Cs2PtCl3F3 (Fmm2)

Cs2PtCl3F3 was modelled from Cs2PtF6 (Fm-3m) by replacing 50% of the F by Cl in an ordered pattern.

Our DFT code relaxed the cell in r2SCAN, with our DFT code's soft PAW datasets, plane waves to 500 eV, Gaussian smearing of 0.02 eV. That geometry also served for the hybrid HSEsol (VASP). A copy was also relaxed with PBEsol (our DFT code).

Computing times, on virtual CPUs of a shared Intel Xeon (Granite Rapids) server
Method | k-points | One run
r2SCAN (our DFT code) | 5×5×5 | 2.7 min on 1 CPU
PBEsol (our DFT code) | 5×5×5 | 93 s on 1 CPU
r2SCAN+SOC (our DFT code) | 5×5×5 | 2.1 min on 6 CPUs
HSEsol (VASP) | 3×3×3 | not given
One run is the wall time to compute the 9-atom cell from scratch, at fixed geometry with those k-points, plus any analysis of its bands, orbitals and charges, which differs between methods.

Spin-orbit coupling is left out of the properties listed below, though the crystal holds Pt.

The crystal is orthorhombic (Fmm2). Its primitive cell in JSON:
{"lattice_angstrom": [[0.0, 5.1821, 4.6086], [4.9404, 0.0, 4.6086], [4.9404, 5.1821, 0.0]], "species": ["F", "F", "F", "Cl", "Cl", "Cl", "Cs", "Cs", "Pt"], "fractional": [[0.8172, 0.1828, 0.804], [0.196, 0.804, 0.1828], [0.2029, 0.7971, 0.7971], [0.2556, 0.2475, 0.7444], [0.7525, 0.7444, 0.2475], [0.7711, 0.2289, 0.2289], [0.7508, 0.7492, 0.7492], [0.2508, 0.2492, 0.2492], [0.0031, 0.9969, 0.9969]]}

Band gap (eV): r2SCAN gives 2.36, HSEsol gives 3.51, PBEsol gives 2.01
Formation energy (eV/atom): r2SCAN gives −1.934, PBEsol gives −1.751
Volume per atom (Å³): r2SCAN gives 26.22, PBEsol gives 25.62
Mean electronic permittivity: r2SCAN gives 2.64, PBEsol gives 2.79

In r2SCAN the gap is direct; the valence edge is mainly Cl p and Pt d; the conduction edge is mainly Pt d and Cl p. Local-orbital LDA in the program SIESTA disagrees on the volume per atom, giving 21.45 Å³. LDA in the program GPAW disagrees on the volume per atom, giving 22.80 Å³.

At 0 K, r2SCAN finds a vibration that is very soft or unstable.